Computed properties of Pt9Al2In (P-3m1)

This crystal was built from Pt3Al (Pm-3m) by replacing 33.3% of the Al by Ga in an ordered pattern, then replacing Ga by In.

How was it computed?
We optimised the atoms and lattice with plane-wave PBEsol in our DFT code, keeping the symmetry. For comparison we relaxed it with the machine-learned potential PET-OMat-S and SCAN+rVV10 (VASP).

Computing times, on virtual CPUs of a shared AMD EPYC server
Method | k-points | One run
PBEsol (our DFT code) | 7×7×5 | 33 s on 1 CPU
r2SCAN (our DFT code) | 7×7×5 | 31 s on 1 CPU
SCAN+rVV10 (VASP) | 7×7×5 | not given
PET-OMat-S | n/a | under 1 s on 1 CPU
One run is the wall time to compute the 12-atom cell from scratch, at fixed geometry with those k-points, plus any analysis of its bands, orbitals and charges, which differs between methods.

SCAN+rVV10 is the meta-GGA SCAN with nonlocal correlation for dispersion forces. The density of states is a broadened average over interpolated bands, and can be 20% or more from the value at the Fermi level itself.

Where are the atoms?
data_Pt9Al2In
_symmetry_space_group_name_H-M 'P-3m1'
_symmetry_Int_Tables_number 164
_cell_length_a 5.545
_cell_length_b 5.545
_cell_length_c 6.767
_cell_angle_alpha 90
_cell_angle_beta 90
_cell_angle_gamma 120
loop_
_atom_site_label
_atom_site_fract_x
_atom_site_fract_y
_atom_site_fract_z
In1 0 0 0
Al1 0.6667 0.3333 0.3299
Pt1 0 0.5 0
Pt2 0.169 0.338 0.339

What is known of its stability?
At 0 K, PBEsol finds no imaginary vibration at the zone centre, though PET-OMat-S finds a vibration that is very soft or unstable.

What does the calculation predict?
Property | Method and value
Formation energy (eV/atom) | PBEsol gives −0.581, PET-OMat-S gives −0.574, SCAN+rVV10 gives −0.709
Volume per atom (Å³) | PBEsol gives 15.02, PET-OMat-S gives 15.57, SCAN+rVV10 gives 14.61
Bulk modulus (GPa) | PBEsol gives 245, PET-OMat-S gives 202
Density of states within 0.4 eV of E_F (states/eV per atom) | PBEsol gives 0.62, SCAN+rVV10 gives 0.51
Shear modulus (GPa) | PBEsol gives 91, PET-OMat-S gives 66
Debye temperature from elasticity (K) | PBEsol gives 307, PET-OMat-S gives 263
Highest phonon at Γ (cm⁻¹) | PBEsol gives 240, PET-OMat-S gives 226

It has no band gap in PBEsol, and the states at the Fermi level are mainly Pt d.